Relaxed structures: Bi2Sb4Te9

Sheets with different numbers of layers were taken from layered Bi2Sb4Te9, stacked as in the bulk. Each sheet stands free in vacuum, and its atoms and in-plane lattice relaxed.

A sheet of Bi2Sb4Te9 (C2/m), 1 layer, relaxed in PBE+D3(BJ):
15
Lattice="11.3285 0.0027 0 -0.8065 4.1951 0 0 0 20.4973" pbc="T T F"
Te 1.214 0.233 6.549
Te 8.589 1.651 6.531
Te 4.364 3.014 6.483
Bi 6.064 1.166 8.232
Sb 2.008 2.561 8.244
Sb 9.346 3.972 8.259
Te 3.604 0.693 10.233
Te -0.403 2.098 10.249
Te 6.918 3.505 10.264
Sb 1.176 0.226 12.239
Sb 8.514 1.637 12.253
Bi 4.458 3.032 12.266
Te 9.308 3.964 13.949
Te 6.158 1.184 14.014
Te 1.933 2.547 13.966

A sheet of Bi2Sb4Te9 (C2/m), 2 layers, relaxed in PBE+D3(BJ):
30
Lattice="11.3648 0.0017 0 -0.8094 4.2105 0 0 0 30.5051" pbc="T T F"
Te 1.213 0.233 6.517
Te 8.612 1.655 6.5
Te 4.374 3.024 6.458
Bi 6.076 1.168 8.197
Sb 2.004 2.568 8.206
Sb 9.367 3.984 8.215
Te 3.615 0.695 10.187
Te 10.952 2.105 10.205
Te 6.946 3.518 10.227
Sb 1.173 0.226 12.169
Sb 8.538 1.641 12.209
Bi 4.47 3.042 12.208
Te 1.942 2.556 13.899
Te 9.348 3.98 13.903
Te 6.158 1.184 13.977
Te 3.593 0.691 16.528
Te 10.959 2.107 16.602
Te 7 3.529 16.606
Sb 1.214 0.233 18.296
Sb 8.578 1.649 18.336
Bi 4.472 3.043 18.297
Te 6.136 1.18 20.318
Te 1.997 2.567 20.278
Te 9.355 3.981 20.3
Bi 3.675 0.706 22.308
Sb 10.94 2.103 22.29
Sb 6.938 3.517 22.299
Te 1.14 0.219 24.005
Te 8.538 1.641 23.988
Te 4.568 3.061 24.047
